Orthorhombic Ba8Sb3As from first principles

Ba8Sb3As was modelled from Ba2As (I4/mmm) by replacing 75% of the As by Sb in an ordered pattern.

Method
We optimised the atoms and lattice with plane-wave r2SCAN in our DFT code, keeping the symmetry. For comparison we relaxed it with PBEsol (our DFT code) and the machine-learned potential SevenNet-l3i5.

Computing times, on virtual CPUs of a shared AMD EPYC server
Method | k-points | One run
r2SCAN (our DFT code) | 5×5×5 | 95 s on 2 CPUs
PBEsol (our DFT code) | 5×5×5 | 1.7 min on 1 CPU
r2SCAN+SOC (our DFT code) | 5×5×5 | 3 min on 4 CPUs
SevenNet-l3i5 | n/a | under 1 s on 1 CPU
One run is the wall time to compute the 12-atom cell from scratch, at fixed geometry with those k-points, plus any analysis of its bands, orbitals and charges, which differs between methods.

The density of states is a broadened average over interpolated bands, and can be 20% or more from the value at the Fermi level itself.

Structure
The crystal is orthorhombic (Amm2). Its primitive cell in extended XYZ format, in Å:
12
Lattice="0 5.2104 5.2104 0 -5.2133 5.2133 9.365 -2.6052 -2.6052" pbc="T T T"
Sb 2.505 2.605 2.605
Sb 2.528 -2.607 2.607
Sb 6.828 0 0
As 6.926 -0.001 5.212
Ba 9.32 -0.013 2.637
Ba 9.32 -5.201 2.576
Ba 9.32 -2.576 5.201
Ba 9.32 -2.637 0.013
Ba 6.008 2.605 2.605
Ba 6.008 -2.607 2.607
Ba 3.507 -0.001 5.212
Ba 3.33 0 0

Properties
Method | Formation energy (eV/atom) | Volume per atom (Å³) | Density of states within 0.4 eV of E_F (states/eV per atom)
r2SCAN | −1.074 | 42.40 | 0.55
PBEsol | −0.890 | 39.72 | 0.72
SevenNet-l3i5 | −0.891 | 43.27 | n/a

It has no band gap in r2SCAN, and the states at the Fermi level are mainly Ba d and Ba s. GAM in the program VASP disagrees on the formation energy, giving −0.530 eV/atom.

Stability
At 0 K, r2SCAN finds a vibration that is very soft or unstable, though PBEsol finds no imaginary vibration at the zone centre. Its r2SCAN energy of mixing from Ba2As and Ba2Sb in the I4/mmm structure is +7 meV/atom.